Co3Ni3Cd2N2 (P4mm)

This crystal was built from Co3Ni3Cd2N2 (Pmmm; itself made from Co3CdN by substitution) by rearranging the Co and Ni atoms into a pattern of space group P4mm.

The geometry is from PBEsol (420 eV cutoff) under symmetry constraints. Single-point runs followed with the hybrid HSE06 and r2SCAN. Values from the machine-learned potential PET-OMat-S follow a separate relaxation.

Computing times, on virtual CPUs of a shared Intel Xeon (Granite Rapids) server
Method | k-points | One run
PBEsol | 8×8×4 | 2.4 min on 4 CPUs
r2SCAN | 8×8×4 | 5.4 min on 2 CPUs
HSE06 | 4×4×2 | 5 min on 8 CPUs
PET-OMat-S | n/a | under 1 s on 1 CPU
One run is the wall time to compute the 10-atom cell from scratch, at fixed geometry with those k-points, plus any analysis of its bands, orbitals and charges, which differs between methods.

The density of states is a broadened average over interpolated bands, and can be 20% or more from the value at the Fermi level itself. The spins were started parallel, and another order may lie lower.

{"space_group": "P4mm (No. 99)", "abc_angstrom": [3.793, 3.793, 7.573], "angles": [90, 90, 90], "sites": [["N", "1b", 0.5, 0.5, 0.0015], ["N", "1b", 0.5, 0.5, 0.5028], ["Co", "2c", 0, 0.5, 0.9953], ["Ni", "2c", 0, 0.5, 0.5025], ["Co", "1b", 0.5, 0.5, 0.7501], ["Ni", "1b", 0.5, 0.5, 0.2526], ["Cd", "1a", 0, 0, 0.748], ["Cd", "1a", 0, 0, 0.2494]]}

Property | Method and value
Formation energy (eV/atom) | PBEsol gives −0.101, PET-OMat-S gives −0.041
Spin moment per atom (μB) | PBEsol gives 0.34, HSE06 gives 0.47, r2SCAN gives 0.42
Volume per atom (Å³) | PBEsol gives 10.89, PET-OMat-S gives 11.46
Bulk modulus (GPa) | PET-OMat-S gives 183
Density of states at E_F (states/eV per atom) | PBEsol gives 0.65, r2SCAN gives 0.45

It has no band gap in PBEsol, and the states at the Fermi level are mainly Co d and Ni d.

At 0 K, PET-OMat-S finds no imaginary vibration in a supercell of 40 atoms.